Computed properties of La4Ag8Mg3In (Pm-3m)

La4Ag8Mg3In was built from LaAg2In (Fm-3m) by replacing 75% of the In by Mg in an ordered pattern.

Our DFT code relaxed the cell in r2SCAN, with our DFT code's soft PAW datasets, plane waves to 500 eV, Gaussian smearing of 0.1 eV. A copy was also relaxed with the machine-learned potential PET-MAD-S 1.6.

Computing times, on virtual CPUs of a shared Intel Xeon (Granite Rapids) server
Method | k-points | One run
r2SCAN (our DFT code) | 4×4×4 | 1.9 min on 1 CPU
r2SCAN (VASP) | 4×4×4 | not given
PET-MAD-S 1.6 | n/a | under 1 s on 1 CPU
One run is the wall time to compute the 16-atom cell from scratch, at fixed geometry with those k-points, plus any analysis of its bands, orbitals and charges, which differs between methods.

The density of states is a broadened average over interpolated bands, and can be 20% or more from the value at the Fermi level itself.

The crystal is cubic, Pm-3m (No. 221), with a = 7.229 Å. Its sites are Ag 8g (0.248, 0.248, 0.248); Mg 3d (0, 0, 1/2); In 1b (1/2, 1/2, 1/2); La 3c (0, 1/2, 1/2), 1a (0, 0, 0).

Formation energy (eV/atom): r2SCAN gives −0.291, PET-MAD-S 1.6 gives −0.302
Volume per atom (Å³): r2SCAN gives 23.61, PET-MAD-S 1.6 gives 23.54
Bulk modulus (GPa): PET-MAD-S 1.6 gives 59
Density of states within 0.4 eV of E_F (states/eV per atom): r2SCAN gives 0.66

It has no band gap in r2SCAN.

At 0 K, PBE in our DFT code finds a vibration that is very soft or unstable. Its r2SCAN energy of mixing from LaAg2In and LaAg2Mg in the Fm-3m structure is +4 meV/atom.